Al2InB3N6 (Cm)

This crystal was built from AlBN2 (Cm; itself made from BN by substitution) by replacing 33.3% of the Al by In in an ordered pattern.

Method
PBEsol: plane-wave DFT (VASP), gave the structure
HSE06@PBE: hybrid DFT (GPAW), at the PBEsol geometry
MACE-MPA-0: machine-learned potential, relaxed for itself

Computing times, on virtual CPUs of a shared server
Method | k-points | One run
PBEsol (VASP) | 5×6×6 | not given
HSE06@PBE (GPAW) | 3×3×3 | 3 min on 2 CPUs
MACE-MPA-0 | n/a | under 1 s on 1 CPU
One run is the wall time to compute the 12-atom cell from scratch, at fixed geometry with those k-points, plus any analysis of its bands, orbitals and charges, which differs between methods.

Properties
Property | Method and value
Band gap (eV) | PBEsol gives 2.21, HSE06@PBE gives 3.65
Formation energy (eV/atom) | PBEsol gives −0.836, MACE-MPA-0 gives −0.778
Volume per atom (Å³) | PBEsol gives 9.76, MACE-MPA-0 gives 10.10
Bulk modulus (GPa) | MACE-MPA-0 gives 160
Harmonic-mean electron mass (m_e) | PBEsol gives 0.419

In PBEsol the gap is direct in this ordered cell; the valence edge is mainly N p; the conduction edge is mainly N s and In s.

Stability
At 0 K, MACE-MPA-0 finds no imaginary vibration at the zone centre.

Structure
The crystal is monoclinic (Cm). Its primitive cell in extended XYZ format, in Å:
12
Lattice="0 4.952 -0.0163 -4.1071 0.6944 -2.8827 -4.1071 -0.6944 2.8827" pbc="T T T"
B -4.107 5.624 -2.888
B -2.699 0.035 0.149
B -5.515 0.035 0.149
N -4.107 2.14 -2.681
N -2.617 1.469 0.558
N -5.597 1.469 0.558
N -4.107 4.46 -0.041
N -6.842 4.269 -0.073
N -1.373 4.269 -0.073
In -4.107 2.461 -0.56
Al -6.837 2.436 -0.457
Al -1.377 2.436 -0.457

Al has 4 N at 1.82 to 1.89 Å; In has 4 N at 2.07 to 2.15 Å; B has 3 N at 1.48 to 1.52 Å.